Relaxed structures: LiAgHgSiSe4

In LiAgHgSiSe4, every Se atom was replaced by S or Te. Each began in the structure of LiAgHgSiSe4, and the atoms and the lattice relaxed within its symmetry.

LiAgHgSiS4 (Pc), held on the lattice of LiAgHgSiSe4, relaxed in PBEsol (GPAW):
{"group": "Pc", "cell": {"a": 6.794, "b": 7.177, "c": 10.51, "beta": 130.15}, "sites": [["Ag", "2a", 0.2552, 0.1773, 0.7489], ["Hg", "2a", 0.007, 0.3674, 0.0079], ["Li", "2a", 0.7385, 0.1736, 0.2461], ["S", "2a", 0.169, 0.1774, 0.2803], ["S", "2a", 0.3837, 0.3838, 0.9972], ["S", "2a", 0.6052, 0.1848, 0.7209], ["S", "2a", 0.8118, 0.3178, 0.4988], ["Si", "2a", 0.4909, 0.3293, 0.4999]]}
